Relaxed structures from a DFT study of interstitial As in Si2CN4 (Aea2)

They can include metastable forms and reference structures, such as a clean host or a free molecule. Learned potentials proposed many of the starting structures, and made any amorphous part.

A periodic cell (AsC12N48Si24, charge -3), relaxed in r2SCAN:
85
Lattice="10.9346 0 0 5.4673 -6.963 -7.2743 5.4673 6.963 -7.2743" pbc="T T T"
C 11.152 -0.015 -14.35
C 16.443 -0.078 -14.289
C 13.595 -0.071 -12.412
N 13.497 1.109 -11.886
N 13.916 -1.179 -11.792
N 19.231 -1.217 -11.808
C 19.136 -0.015 -11.848
N 19.007 1.185 -11.789
Si 13.15 -4.153 -9.705
Si 10.42 -2.82 -9.681
Si 15.873 -2.786 -9.697
Si 11.476 2.819 -9.711
Si 16.945 2.878 -9.672
Si 14.194 4.123 -9.733
Si 8.752 4.31 -9.696
Si 7.689 -4.189 -9.641
C 10.991 -0.009 -9.458
C 16.371 0.055 -9.452
N 10.884 -1.21 -9.42
N 16.187 -1.136 -9.423
N 11.087 1.191 -9.416
N 16.566 1.246 -9.408
N 17.1 -3.706 -8.95
N 8.895 -3.104 -8.952
N 7.532 3.255 -8.956
N 15.707 3.845 -8.952
N 11.627 -3.826 -8.937
N 14.357 -3.185 -8.94
N 12.992 3.165 -8.94
N 10.265 3.781 -8.945
Si 5.984 -4.196 -7.293
Si 11.487 -4.207 -7.262
Si 14.214 -2.857 -7.257
Si 8.74 -2.812 -7.266
Si 13.17 2.79 -7.268
Si 7.644 2.865 -7.283
Si 10.424 4.057 -7.259
Si 15.835 4.316 -7.26
N 5.383 -5.712 -7.078
C 8.174 0.011 -7.059
C 13.651 -0.047 -7.054
N 7.835 1.168 -7.113
N 13.552 1.153 -7.067
As 7.566 6.306 -7.1
N 11.16 -5.848 -7.004
N 13.735 -1.248 -6.985
N 8.507 -1.149 -6.959
N 10.805 5.692 -6.963
N 15.743 5.961 -7.047
N 13.002 -3.841 -6.507
N 7.506 -3.744 -6.537
N 10.263 -3.236 -6.526
N 15.742 -3.121 -6.533
N 11.654 3.106 -6.507
N 6.143 3.274 -6.526
N 8.973 3.591 -6.473
N 14.362 3.736 -6.495
Si 7.68 -4.269 -4.89
Si 10.4 -2.868 -4.85
Si 4.972 -2.806 -4.857
Si 6.002 2.859 -4.867
Si 13.182 -4.148 -4.814
Si 11.484 2.794 -4.812
Si 14.189 4.125 -4.832
Si 8.745 4.185 -4.846
C 5.501 0.02 -4.652
N 5.425 -1.183 -4.631
N 10.746 -1.225 -4.612
C 10.927 -0.033 -4.609
N 5.605 1.224 -4.639
N 11.085 1.161 -4.566
N 6.175 -3.793 -4.105
N 11.649 -3.782 -4.09
N 8.898 -3.253 -4.116
N 3.457 -3.158 -4.096
N 7.516 3.176 -4.096
N 12.993 3.152 -4.074
N 4.786 3.806 -4.084
N 10.264 3.771 -4.085
N 3.071 -1.012 -2.409
N 8.239 -1.22 -2.328
C 8.169 -0.019 -2.264
N 8.064 1.181 -2.185
N 2.622 1.245 -2.02
C 2.7 0.01 -1.671

A periodic cell (AsC12N48Si24, charge -1), relaxed in r2SCAN:
85
Lattice="10.9346 0 0 5.4673 -6.963 -7.2743 5.4673 6.963 -7.2743" pbc="T T T"
C 10.858 0.01 -14.347
N 19.256 -1.223 -11.859
C 19.183 -0.02 -11.902
N 13.04 1.043 -11.944
N 19.099 1.183 -11.885
N 14.295 -1.045 -11.799
C 14.026 0.257 -11.826
As 15.947 0.084 -11.678
Si 7.659 -4.145 -9.691
Si 13.14 -4.107 -9.738
Si 10.383 -2.794 -9.716
Si 15.876 -2.762 -9.665
C 16.263 -0.003 -9.712
Si 11.436 2.842 -9.718
Si 8.685 4.134 -9.693
Si 14.184 4.113 -9.725
Si 16.907 2.691 -9.642
N 10.733 -1.166 -9.479
C 10.906 0.027 -9.502
N 11.067 1.218 -9.454
N 16.174 -1.191 -9.192
N 16.63 1.122 -9.159
N 17.086 -3.797 -8.956
N 11.629 -3.731 -8.984
N 8.877 -3.162 -8.951
N 12.946 3.188 -8.95
N 10.204 3.763 -8.964
N 15.698 3.78 -8.97
N 14.356 -3.225 -8.934
N 7.498 3.162 -8.934
N 11.099 -5.807 -7.329
Si 11.457 -4.159 -7.331
Si 5.961 -4.135 -7.288
Si 8.708 -2.826 -7.264
Si 14.168 -2.84 -7.279
Si 7.676 2.827 -7.259
Si 13.122 2.789 -7.288
Si 10.412 4.116 -7.301
Si 15.849 4.14 -7.298
C 11.007 6.92 -7.295
N 10.928 5.72 -7.198
N 5.52 -5.756 -7.088
C 13.614 -0.039 -7.062
N 13.507 1.163 -7.059
N 8.398 -1.181 -6.979
N 13.691 -1.241 -6.993
C 8.248 0.019 -6.995
N 16.173 5.776 -7.015
N 8.135 1.222 -6.931
N 7.48 -3.8 -6.534
N 12.954 -3.841 -6.532
N 10.227 -3.248 -6.53
N 15.682 -3.169 -6.518
N 11.598 3.118 -6.525
N 6.152 3.206 -6.534
N 14.334 3.765 -6.534
N 8.888 3.86 -6.53
Si 7.59 -4.221 -4.858
Si 4.892 -2.772 -4.857
Si 6.01 2.874 -4.864
Si 14.171 4.113 -4.859
Si 13.139 -4.174 -4.849
Si 10.396 -2.933 -4.841
Si 11.446 2.749 -4.838
Si 8.788 4.222 -4.843
N 10.753 -1.293 -4.561
N 5.181 -1.119 -4.624
C 10.939 -0.099 -4.612
C 5.46 0.055 -4.629
N 11.129 1.094 -4.607
N 5.739 1.228 -4.568
N 11.609 -3.911 -4.09
N 6.119 -3.705 -4.096
N 8.881 -3.315 -4.105
N 3.376 -3.146 -4.104
N 12.974 3.123 -4.109
N 7.496 3.331 -4.112
N 10.254 3.721 -4.077
N 4.755 3.789 -4.112
N 7.997 1.192 -2.36
N 8.351 -1.197 -2.289
C 8.177 -0.001 -2.342
C 2.728 0.001 -2.172
N 2.867 -1.197 -2.14
N 2.596 1.198 -2.139

A periodic cell (AsC12N48Si24, charge +1), relaxed in r2SCAN:
85
Lattice="10.9346 0 0 5.4673 -6.963 -7.2743 5.4673 6.963 -7.2743" pbc="T T T"
C 16.394 -0.006 -14.25
N 13.791 -1.27 -11.852
C 13.666 -0.072 -11.87
C 19.153 0.018 -11.779
N 13.539 1.128 -11.834
N 18.995 1.214 -11.785
N 19.298 -1.18 -11.704
Si 7.64 -4.1 -9.677
Si 15.871 -2.694 -9.692
Si 8.799 4.144 -9.658
Si 14.181 4.141 -9.672
Si 13.195 -4.165 -9.643
Si 10.453 -2.88 -9.646
Si 11.501 2.75 -9.642
Si 16.927 2.938 -9.644
N 16.097 -1.035 -9.544
C 16.312 0.148 -9.461
C 10.944 -0.063 -9.361
N 10.758 -1.255 -9.309
N 11.119 1.132 -9.342
N 16.503 1.333 -9.329
N 11.675 -3.849 -8.904
N 17.157 -3.527 -8.885
N 8.957 -3.355 -8.902
N 14.396 -3.161 -8.903
N 13.033 3.113 -8.915
N 7.521 3.281 -8.906
N 10.294 3.763 -8.913
N 15.734 3.974 -8.908
N 16.403 -5.694 -7.408
Si 7.678 2.792 -7.255
Si 11.518 -4.172 -7.217
Si 6.004 -4.011 -7.246
Si 8.754 -2.883 -7.249
Si 14.213 -2.772 -7.224
Si 13.208 2.855 -7.225
Si 10.422 4.138 -7.24
Si 15.921 4.25 -7.192
N 8.336 -1.256 -7.083
C 8.161 -0.06 -7.113
N 7.972 1.132 -7.103
N 13.817 -1.153 -6.984
C 13.716 0.05 -6.967
N 10.633 5.79 -6.991
N 11.203 -5.797 -6.909
N 13.611 1.249 -6.881
N 5.378 5.862 -6.709
N 7.526 -3.845 -6.478
N 13.021 -3.765 -6.471
N 10.265 -3.221 -6.497
N 6.183 3.199 -6.489
N 11.697 3.266 -6.506
N 8.934 3.686 -6.484
N 14.392 3.873 -6.481
N 15.733 -3.114 -6.45
Si 11.507 2.846 -4.864
Si 7.692 -4.212 -4.797
Si 13.158 -4.124 -4.793
Si 4.984 -2.816 -4.765
Si 10.402 -2.822 -4.834
C 10.921 0.01 -4.809
N 11.139 1.194 -4.845
Si 6.02 2.803 -4.819
Si 8.75 4.081 -4.822
Si 14.243 4.184 -4.795
N 10.683 -1.161 -4.639
N 5.598 1.183 -4.581
C 5.509 -0.019 -4.55
N 5.417 -1.218 -4.446
N 6.17 -3.86 -4.054
N 11.649 -3.713 -4.051
N 8.906 -3.217 -4.063
N 3.447 -3.15 -4.052
N 7.554 3.093 -4.055
N 13.02 3.162 -4.078
N 4.82 3.78 -4.052
N 10.281 3.766 -4.063
N 8.074 -1.24 -2.223
C 2.605 -0.012 -2.171
C 8.078 -0.043 -2.152
N 3.068 -1.106 -2.149
N 2.02 1.093 -2.144
As 10.802 0.743 -1.951
N 8.194 1.169 -2.02
C 10.868 -0.059 -0.121

A periodic cell (AsC12N48Si24, charge +3), relaxed in r2SCAN:
85
Lattice="10.9346 0 0 5.4673 -6.963 -7.2743 5.4673 6.963 -7.2743" pbc="T T T"
C 10.991 0.022 -14.286
C 16.366 0.051 -14.321
C 13.581 0.003 -11.86
C 19.13 -0.042 -11.862
N 18.885 1.136 -11.887
N 13.543 1.203 -11.903
N 13.598 -1.215 -11.76
N 19.372 -1.223 -11.772
Si 7.669 -4.179 -9.722
Si 10.414 -2.832 -9.72
Si 15.91 -2.762 -9.696
Si 11.477 2.798 -9.702
Si 16.945 2.826 -9.708
Si 8.749 4.127 -9.72
Si 14.225 4.091 -9.674
Si 13.177 -4.117 -9.62
N 10.809 -1.219 -9.521
C 10.938 -0.018 -9.529
N 11.057 1.181 -9.478
N 16.249 -1.16 -9.356
C 16.387 0.035 -9.421
N 16.523 1.232 -9.4
N 11.648 -3.793 -8.977
N 17.101 -3.776 -8.97
N 8.908 -3.21 -8.982
N 14.383 -3.156 -8.952
N 7.551 3.127 -8.963
N 13.006 3.128 -8.957
N 10.277 3.809 -8.975
N 15.755 3.833 -8.956
Si 6.02 -4.125 -7.293
Si 11.461 -4.114 -7.275
Si 8.756 -2.819 -7.329
Si 14.197 -2.795 -7.263
Si 13.148 2.808 -7.266
Si 7.697 2.898 -7.295
Si 10.442 4.199 -7.311
Si 15.877 4.197 -7.282
N 8.378 -1.102 -7.244
C 8.247 0.067 -7.108
N 5.678 -5.746 -6.997
N 11.01 -5.712 -7.048
N 13.778 -1.195 -6.994
C 13.644 0.003 -6.995
N 5.366 5.789 -6.967
N 10.783 5.815 -6.992
N 13.507 1.199 -6.909
N 8.126 1.265 -6.751
N 12.993 -3.812 -6.548
N 7.529 -3.705 -6.531
N 15.727 -3.16 -6.544
N 10.266 -3.084 -6.541
N 6.164 3.18 -6.55
N 11.629 3.208 -6.542
N 14.369 3.804 -6.542
N 8.908 3.864 -6.548
Si 13.126 -4.19 -4.868
Si 7.701 -4.113 -4.865
Si 4.914 -2.908 -4.865
Si 5.979 2.812 -4.915
Si 11.46 2.878 -4.871
Si 14.2 4.131 -4.865
Si 8.802 4.274 -4.893
Si 10.431 -2.784 -4.849
N 5.197 -1.179 -4.602
N 10.807 -1.123 -4.577
C 5.576 -0.066 -4.649
C 10.904 0.069 -4.623
N 6.126 1.069 -4.63
As 8.176 1.089 -4.584
N 10.791 1.297 -4.602
N 7.654 2.989 -4.185
N 6.189 -3.756 -4.104
N 11.631 -3.761 -4.109
N 3.427 -3.239 -4.113
N 8.899 -3.11 -4.099
N 12.99 3.131 -4.131
N 4.796 3.677 -4.11
N 10.282 3.908 -4.119
N 8.115 1.168 -2.379
N 2.854 -1.23 -2.2
C 2.706 -0.034 -2.215
N 2.552 1.162 -2.183
C 8.224 -0.035 -2.087
N 8.344 -1.212 -2.025

A periodic cell (AsC12N48Si24, charge -2, atomic moments summing to 0.6 μB), relaxed in r2SCAN:
85
Lattice="10.9346 0 0 5.4673 -6.963 -7.2743 5.4673 6.963 -7.2743" pbc="T T T"
C 10.885 0.008 -14.364
N 13.526 -1.245 -11.866
N 19.299 -1.197 -11.884
C 19.184 0.003 -11.894
N 13.147 1.049 -11.923
N 19.084 1.205 -11.85
C 13.921 0.001 -11.818
As 15.886 0.269 -11.699
C 16.252 0.046 -9.765
Si 13.16 -4.156 -9.72
Si 7.664 -4.128 -9.7
Si 10.41 -2.796 -9.711
Si 15.874 -2.703 -9.682
Si 11.474 2.822 -9.721
Si 8.73 4.136 -9.7
Si 14.211 4.102 -9.721
Si 16.934 2.73 -9.65
C 10.909 0.021 -9.473
N 10.693 -1.163 -9.432
N 11.088 1.209 -9.42
N 16.174 -1.139 -9.216
N 16.636 1.162 -9.185
N 11.657 -3.718 -8.976
N 17.098 -3.748 -8.971
N 8.907 -3.189 -8.951
N 10.245 3.76 -8.967
N 15.725 3.802 -8.957
N 14.366 -3.217 -8.945
N 7.531 3.182 -8.935
N 12.984 3.162 -8.945
N 11.064 -5.797 -7.382
Si 11.467 -4.16 -7.326
Si 5.99 -4.136 -7.308
Si 8.725 -2.846 -7.267
Si 14.192 -2.849 -7.285
Si 7.693 2.815 -7.266
Si 13.143 2.789 -7.274
Si 10.417 4.116 -7.295
Si 15.879 4.141 -7.283
C 10.979 6.931 -7.3
N 5.545 -5.76 -7.154
N 10.902 5.732 -7.195
N 8.396 -1.205 -7.002
N 13.715 -1.246 -6.987
C 8.236 -0.007 -7.024
C 13.631 -0.043 -7.044
N 8.108 1.192 -6.967
N 13.513 1.158 -7.022
N 16.184 5.778 -7.003
N 7.503 -3.816 -6.539
N 12.974 -3.848 -6.535
N 10.251 -3.231 -6.525
N 15.704 -3.193 -6.523
N 11.624 3.146 -6.522
N 6.174 3.193 -6.525
N 8.915 3.8 -6.529
N 14.361 3.762 -6.529
Si 7.654 -4.282 -4.856
Si 4.943 -2.816 -4.859
Si 6.014 2.832 -4.856
Si 14.205 4.135 -4.859
Si 13.151 -4.148 -4.843
Si 10.411 -2.874 -4.841
Si 11.442 2.827 -4.831
Si 8.697 4.209 -4.838
N 5.263 -1.172 -4.631
N 10.704 -1.206 -4.628
C 5.427 0.021 -4.646
C 10.906 -0.016 -4.624
N 5.572 1.216 -4.593
N 11.105 1.176 -4.568
N 11.661 -3.777 -4.068
N 6.165 -3.741 -4.097
N 8.906 -3.274 -4.107
N 3.424 -3.157 -4.108
N 7.542 3.094 -4.123
N 12.984 3.173 -4.107
N 4.789 3.804 -4.107
N 10.249 3.825 -4.101
N 8.337 -1.224 -2.257
N 2.922 -1.185 -2.173
C 2.734 0.006 -2.199
C 8.169 -0.03 -2.229
N 2.546 1.196 -2.172
N 7.987 1.16 -2.145

A periodic cell (AsC12N48Si24, atomic moments summing to 0.5 μB), relaxed in r2SCAN:
85
Lattice="10.9346 0 0 5.4673 -6.963 -7.2743 5.4673 6.963 -7.2743" pbc="T T T"
C 16.352 0.062 -14.259
N 13.822 -1.228 -11.769
N 19.26 -1.199 -11.802
C 13.664 -0.035 -11.828
C 19.125 -0.001 -11.847
N 13.509 1.161 -11.82
N 18.971 1.196 -11.83
Si 7.73 -4.076 -9.666
Si 10.426 -2.769 -9.67
Si 15.888 -2.783 -9.669
Si 14.191 4.149 -9.652
Si 8.764 4.194 -9.674
Si 13.115 -4.154 -9.648
Si 11.476 2.839 -9.643
Si 16.936 2.893 -9.64
N 10.813 -1.146 -9.466
N 16.174 -1.127 -9.441
C 10.928 0.05 -9.431
C 16.363 0.067 -9.431
N 16.537 1.263 -9.369
N 11.035 1.247 -9.328
N 11.631 -3.715 -8.891
N 17.153 -3.691 -8.919
N 14.388 -3.236 -8.914
N 8.911 -3.079 -8.91
N 13.012 3.138 -8.912
N 7.528 3.257 -8.907
N 10.278 3.854 -8.917
N 15.736 3.913 -8.89
N 5.673 -5.861 -7.38
C 16.362 6.744 -7.353
Si 6.036 -4.176 -7.273
Si 11.46 -4.096 -7.227
Si 14.229 -2.85 -7.238
Si 8.72 -2.794 -7.223
Si 7.695 2.83 -7.246
Si 13.161 2.812 -7.234
Si 10.416 4.197 -7.238
Si 15.907 4.182 -7.167
N 8.095 1.198 -7.081
N 11.043 -5.707 -6.955
N 13.934 -1.202 -6.996
C 8.19 0.001 -7.007
C 13.699 -0.017 -7.009
N 13.463 1.165 -6.966
N 10.712 5.832 -6.95
N 8.281 -1.198 -6.879
N 5.343 5.757 -6.569
N 7.539 -3.837 -6.484
N 12.982 -3.769 -6.48
N 15.729 -3.276 -6.484
N 10.248 -3.121 -6.487
N 6.177 3.131 -6.485
N 11.661 3.263 -6.511
N 8.91 3.788 -6.482
N 14.379 3.766 -6.479
N 11.075 1.206 -4.868
Si 11.483 2.851 -4.859
Si 7.695 -4.171 -4.798
Si 13.147 -4.134 -4.803
Si 4.968 -2.854 -4.825
Si 10.406 -2.805 -4.811
C 10.909 0.019 -4.779
Si 5.999 2.793 -4.805
Si 8.736 4.122 -4.803
Si 14.208 4.148 -4.816
N 5.365 -1.227 -4.645
N 10.729 -1.158 -4.557
C 5.487 -0.028 -4.618
N 5.607 1.17 -4.542
N 6.177 -3.809 -4.053
N 11.639 -3.743 -4.051
N 3.446 -3.167 -4.066
N 7.528 3.13 -4.059
N 12.988 3.165 -4.073
N 4.786 3.78 -4.056
N 10.265 3.774 -4.062
N 8.91 -3.194 -4.049
N 8.149 -1.23 -2.205
N 3.002 -1.114 -2.189
C 7.982 -0.035 -2.156
C 2.887 0.086 -2.183
N 7.775 1.149 -2.052
N 2.778 1.29 -2.118
As 10.832 0.339 -1.893

A periodic cell (AsC12N48Si24, charge +2, atomic moments summing to 0.6 μB), relaxed in r2SCAN:
85
Lattice="10.9346 0 0 5.4673 -6.963 -7.2743 5.4673 6.963 -7.2743" pbc="T T T"
C 16.372 0.02 -14.324
C 10.977 0.024 -14.246
N 13.868 -1.059 -11.883
C 13.738 0.141 -11.897
N 18.944 1.132 -11.86
N 13.615 1.339 -11.852
N 19.339 -1.247 -11.773
C 19.138 -0.058 -11.849
Si 7.646 -4.205 -9.713
Si 13.146 -4.053 -9.689
Si 10.401 -2.868 -9.723
Si 15.887 -2.801 -9.683
Si 11.475 2.802 -9.708
Si 16.908 2.801 -9.685
Si 8.724 4.102 -9.698
Si 14.214 4.174 -9.653
N 10.791 -1.236 -9.573
C 10.961 -0.04 -9.574
N 11.129 1.156 -9.528
N 16.262 -1.19 -9.389
C 16.368 0.01 -9.409
N 16.477 1.21 -9.344
N 8.903 -3.268 -8.979
N 7.518 3.111 -8.956
N 12.99 3.181 -8.957
N 10.241 3.748 -8.953
N 11.632 -3.807 -8.943
N 17.085 -3.802 -8.944
N 14.368 -3.166 -8.922
N 15.738 3.841 -8.941
N 8.391 -1.142 -7.386
Si 6.005 -4.118 -7.258
Si 11.452 -4.139 -7.258
Si 8.754 -2.836 -7.34
Si 13.131 2.817 -7.275
Si 7.676 2.873 -7.283
Si 10.412 4.163 -7.293
Si 15.865 4.187 -7.262
Si 14.179 -2.807 -7.247
C 8.232 0.022 -7.231
N 10.795 5.783 -7.051
N 11.018 -5.743 -7
N 13.767 -1.199 -6.978
C 13.626 -0.002 -7.014
N 13.482 1.195 -6.975
N 5.692 -5.746 -6.937
N 8.103 1.209 -6.869
N 5.331 5.793 -6.943
N 12.978 -3.819 -6.52
N 7.508 -3.661 -6.514
N 10.248 -3.116 -6.526
N 15.709 -3.149 -6.518
N 6.152 3.177 -6.536
N 11.61 3.185 -6.531
N 8.881 3.84 -6.527
N 14.349 3.792 -6.531
Si 11.428 2.842 -4.861
Si 6.032 2.879 -4.868
Si 14.171 4.098 -4.85
Si 8.757 4.288 -4.863
Si 13.117 -4.206 -4.845
Si 7.701 -4.021 -4.841
Si 4.892 -2.845 -4.846
Si 10.448 -2.791 -4.837
C 5.616 -0.018 -4.654
As 8.236 0.861 -4.73
N 6.2 1.1 -4.655
N 11.023 -1.198 -4.6
N 5.164 -1.11 -4.604
C 11.024 0.003 -4.638
N 10.899 1.219 -4.62
N 11.6 -3.834 -4.094
N 6.176 -3.691 -4.091
N 3.402 -3.216 -4.1
N 8.893 -3 -4.087
N 12.952 3.117 -4.116
N 7.506 3.337 -4.087
N 4.738 3.633 -4.102
N 10.238 3.838 -4.097
N 8.117 1.212 -2.485
C 2.688 -0.062 -2.189
N 2.508 1.129 -2.191
N 2.865 -1.253 -2.134
C 8.231 0.029 -2.139
N 8.358 -1.144 -1.952

A periodic cell (AsC12N48Si24, charge +1), relaxed in r2SCAN:
85
Lattice="10.9346 0 0 5.4673 -6.963 -7.2743 5.4673 6.963 -7.2743" pbc="T T T"
C 16.496 -0.191 -14.309
C 10.858 0.034 -14.313
C 13.649 -0.017 -11.958
N 13.886 -1.2 -11.938
N 13.402 1.166 -11.924
N 19.167 -1.239 -11.784
C 19.11 -0.034 -11.848
N 19.064 1.17 -11.837
N 11.008 1.154 -9.803
Si 11.446 2.835 -9.767
Si 7.668 -4.179 -9.678
Si 13.11 -4.214 -9.728
Si 10.407 -2.868 -9.694
Si 15.845 -2.864 -9.712
C 10.98 -0.021 -9.656
Si 16.912 2.758 -9.669
Si 8.712 4.118 -9.675
Si 14.167 4.083 -9.694
N 16.119 -1.23 -9.415
C 16.343 -0.045 -9.433
N 16.562 1.138 -9.389
N 11.013 -1.228 -9.326
N 17.079 -3.8 -8.953
N 14.331 -3.267 -8.963
N 8.879 -3.154 -8.954
N 12.945 3.086 -8.962
N 11.594 -3.868 -8.942
N 7.494 3.144 -8.938
N 10.222 3.681 -8.934
N 15.687 3.751 -8.948
Si 11.449 -4.314 -7.273
Si 5.945 -4.125 -7.277
Si 8.735 -2.867 -7.261
Si 14.145 -2.902 -7.304
Si 13.181 2.716 -7.278
Si 7.622 2.774 -7.265
Si 15.83 4.162 -7.278
N 13.465 -1.269 -7.179
As 11.577 -0.975 -7.243
C 13.335 0.04 -7.223
Si 10.428 3.979 -7.249
N 11.183 -5.958 -7.062
N 13.891 1.153 -7.15
N 5.532 -5.73 -6.97
N 8.604 -1.195 -6.969
C 8.212 -0.045 -7.012
N 7.872 1.109 -7.002
N 10.897 5.576 -6.951
N 16.176 5.801 -7.047
N 12.951 -3.864 -6.516
N 7.457 -3.748 -6.539
N 10.189 -3.416 -6.489
N 15.666 -3.109 -6.545
N 11.617 2.927 -6.521
N 6.13 3.217 -6.522
N 8.894 3.672 -6.521
N 14.31 3.796 -6.524
Si 7.629 -4.151 -4.878
Si 4.884 -2.757 -4.861
Si 5.967 2.858 -4.855
Si 8.739 4.113 -4.865
Si 13.138 -4.194 -4.827
Si 10.389 -2.959 -4.839
Si 11.464 2.7 -4.809
Si 14.152 4.13 -4.843
N 10.876 -1.308 -4.707
N 5.2 -1.125 -4.617
C 5.379 0.066 -4.616
C 10.955 -0.106 -4.517
N 5.55 1.256 -4.546
N 11.075 1.084 -4.373
N 11.609 -3.888 -4.078
N 6.138 -3.7 -4.135
N 3.385 -3.165 -4.094
N 8.87 -3.233 -4.095
N 12.99 3.086 -4.094
N 7.484 3.197 -4.104
N 10.247 3.719 -4.112
N 4.767 3.857 -4.1
N 8.285 -1.269 -2.151
C 8.145 -0.074 -2.225
N 8.004 1.121 -2.25
N 2.935 -1.212 -2.092
C 2.768 -0.017 -2.107
N 2.608 1.18 -2.055

A periodic cell (AsC12N48Si24, charge +1), relaxed in r2SCAN:
85
Lattice="10.9346 0 0 5.4673 -6.963 -7.2743 5.4673 6.963 -7.2743" pbc="T T T"
C 21.549 -0.079 -14.365
C 16.453 -0.004 -14.28
N 19.204 1.234 -12.181
C 13.633 -0.084 -11.875
N 13.389 1.095 -11.867
N 13.872 -1.262 -11.813
C 19.214 0.042 -11.845
N 19.272 -1.133 -11.625
Si 7.664 -4.156 -9.689
Si 13.15 -4.141 -9.702
Si 10.413 -2.821 -9.661
Si 15.863 -2.823 -9.711
Si 11.47 2.811 -9.664
Si 16.926 2.808 -9.67
Si 8.732 4.147 -9.653
Si 14.206 4.101 -9.743
N 16.235 -1.196 -9.508
C 16.387 -0.003 -9.475
C 10.979 -0.02 -9.38
N 11.139 1.175 -9.384
N 16.547 1.19 -9.394
N 10.819 -1.217 -9.315
N 11.624 -3.846 -8.948
N 17.078 -3.778 -8.939
N 8.887 -3.2 -8.935
N 14.344 -3.151 -8.936
N 7.513 3.152 -8.931
N 12.983 3.226 -8.924
N 10.25 3.776 -8.922
N 15.71 3.816 -8.943
Si 5.962 -4.104 -7.27
Si 11.491 -4.142 -7.26
Si 8.707 -2.877 -7.255
Si 14.197 -2.689 -7.277
Si 7.651 2.76 -7.255
Si 10.382 4.142 -7.25
Si 15.933 4.206 -7.262
Si 13.184 2.933 -7.24
As 14.335 -6.016 -7.106
N 13.907 -1.049 -7.071
N 5.702 5.769 -7.106
N 11.383 -5.817 -6.963
N 16.224 -5.734 -7.039
C 8.159 -0.071 -7.004
C 13.786 0.149 -7.029
N 8 1.124 -7.009
N 10.645 5.806 -6.991
N 8.314 -1.268 -6.939
N 13.684 1.348 -6.93
N 7.488 -3.881 -6.526
N 12.941 -3.583 -6.482
N 10.215 -3.276 -6.52
N 15.699 -3.121 -6.504
N 6.127 3.127 -6.513
N 11.648 3.231 -6.509
N 8.884 3.716 -6.514
N 14.363 3.997 -6.506
Si 10.396 -2.884 -4.856
Si 11.487 2.781 -4.854
Si 7.639 -4.232 -4.842
Si 13.152 -4.053 -4.845
Si 4.955 -2.797 -4.812
Si 5.972 2.813 -4.832
Si 8.734 4.08 -4.847
Si 14.207 4.192 -4.794
C 10.969 -0.06 -4.666
N 11.195 1.126 -4.659
N 10.742 -1.247 -4.622
C 5.45 0.014 -4.553
N 5.364 -1.188 -4.538
N 5.541 1.216 -4.493
N 6.144 -3.812 -4.078
N 11.633 -3.838 -4.085
N 8.901 -3.306 -4.112
N 3.431 -3.149 -4.062
N 7.502 3.137 -4.096
N 12.991 3.187 -4.092
N 10.237 3.695 -4.087
N 4.797 3.844 -4.079
N 8.296 -1.206 -2.457
C 8.244 -0.015 -2.408
N 8.245 1.197 -2.195
N 2.912 -1.195 -2.109
C 2.705 -0.01 -2.145
N 2.494 1.177 -2.123

A periodic cell (AsC12N48Si24, atomic moments summing to 0.5 μB), relaxed in r2SCAN:
85
Lattice="10.9346 0 0 5.4673 -6.963 -7.2743 5.4673 6.963 -7.2743" pbc="T T T"
C 10.931 0.029 -14.328
C 16.359 0.024 -14.327
N 13.796 -1.213 -11.955
N 19.33 -1.163 -11.855
C 13.675 -0.018 -11.909
C 19.136 0.025 -11.884
N 18.93 1.215 -11.856
N 13.579 1.182 -11.815
N 10.881 -1.135 -10.076
Si 10.42 -2.751 -9.777
Si 7.694 -4.084 -9.689
Si 13.119 -4.106 -9.68
Si 15.867 -2.782 -9.692
Si 11.47 2.776 -9.677
Si 16.91 2.863 -9.707
Si 8.735 4.176 -9.693
Si 14.175 4.178 -9.695
C 16.38 0.043 -9.486
N 16.519 1.24 -9.466
N 16.238 -1.154 -9.447
C 10.922 -0.185 -9.251
N 11.161 1.137 -9.22
N 8.9 -3.074 -8.951
N 7.494 3.222 -8.955
N 15.698 3.831 -8.952
N 11.612 -3.7 -8.938
N 17.101 -3.741 -8.942
N 14.354 -3.143 -8.937
N 12.974 3.195 -8.936
N 10.244 3.76 -8.942
As 10.764 0.414 -7.445
Si 5.996 -4.128 -7.273
Si 11.444 -4.101 -7.276
Si 8.704 -2.798 -7.261
Si 14.208 -2.786 -7.257
Si 7.616 2.819 -7.29
Si 13.165 2.859 -7.26
Si 10.397 4.142 -7.266
Si 15.864 4.189 -7.274
N 7.753 1.144 -7.086
N 5.572 -5.735 -7.023
N 11.056 -5.741 -7.038
N 13.902 -1.141 -6.97
C 7.976 -0.036 -7.021
C 13.79 0.059 -7.005
N 13.678 1.264 -6.978
N 5.356 5.795 -7.032
N 10.721 5.79 -7.017
N 8.197 -1.219 -6.893
N 7.524 -3.83 -6.524
N 12.965 -3.739 -6.52
N 15.72 -3.162 -6.508
N 10.236 -3.111 -6.517
N 6.129 3.211 -6.521
N 11.636 3.191 -6.497
N 8.891 3.701 -6.522
N 14.338 3.875 -6.538
Si 5.983 2.78 -4.862
Si 8.708 4.121 -4.857
Si 14.2 4.168 -4.853
Si 7.672 -4.183 -4.84
Si 13.118 -4.119 -4.846
Si 4.948 -2.851 -4.823
Si 10.369 -2.775 -4.833
Si 11.465 2.853 -4.808
N 5.705 1.126 -4.655
C 5.541 -0.064 -4.602
N 5.397 -1.259 -4.491
N 10.71 -1.139 -4.544
C 10.922 0.046 -4.487
N 11.125 1.235 -4.411
N 6.132 -3.889 -4.092
N 11.603 -3.732 -4.104
N 3.413 -3.164 -4.093
N 8.854 -3.158 -4.096
N 7.492 3.168 -4.093
N 12.969 3.237 -4.086
N 4.72 3.646 -4.113
N 10.227 3.813 -4.092
N 8.318 -1.162 -2.157
N 2.941 -1.145 -2.159
C 8.156 0.033 -2.163
C 2.788 0.054 -2.182
N 7.99 1.227 -2.108
N 2.64 1.253 -2.147
